MoRhAl (Pmmm)

This crystal was modelled from RuRhAl (Pmmm; itself made from Al2Cu by substitution) by replacing Ru by Mo.

How was it computed?
The geometry is from PBEsol (VASP, 500 eV cutoff) under symmetry constraints. Values from the machine-learned potential SevenNet-0 follow a separate relaxation.

Computing times, on virtual CPUs of a shared server
Method | k-points | One run
PBEsol (VASP) | 13×8×9 | 79 s on 1 CPU
r2SCAN (VASP) | 13×8×9 | 4.8 min on 1 CPU
SevenNet-0 | n/a | under 1 s on 1 CPU
One run is the wall time to compute the 3-atom cell from scratch, at fixed geometry with those k-points, plus any analysis of its bands, orbitals and charges, which differs between methods.

A machine-learned potential finds that this structure, once disturbed, distorts and gains at least 480 meV per atom. The density of states is a broadened average over interpolated bands, and can be 20% or more from the value at the Fermi level itself. The Fermi velocity is from interpolated bands, which at times puts it 10 to 20% too low.

What does the calculation predict?
Property | PBEsol | SevenNet-0
Formation energy (eV/atom) | 0.226 | 0.032
Volume per atom (Å³) | 16.92 | 17.57
Bulk modulus (GPa) | n/a | 159
Density of states at E_F (states/eV per atom) | 1.07 | n/a
Mean Fermi velocity (10⁵ m/s) | 3.9 | n/a

It has no band gap in PBEsol, and the states at the Fermi level are mainly Mo d and Rh d.

What is known of its stability?
At 0 K, SevenNet-0 finds it unstable, with imaginary vibration at the zone centre (down to 99i cm⁻¹). In PBEsol it is unstable against its elements.

Where are the atoms?
The crystal is orthorhombic (Pmmm). Its primitive cell in JSON:
{"lattice_angstrom": [[2.7504, 0.0, 0.0], [0.0, 4.4916, 0.0], [0.0, 0.0, 4.1083]], "species": ["Al", "Mo", "Rh"], "fractional": [[0.5, 0.0, 0.5], [0.5, 0.5, 0.0], [0.0, 0.0, 0.0]]}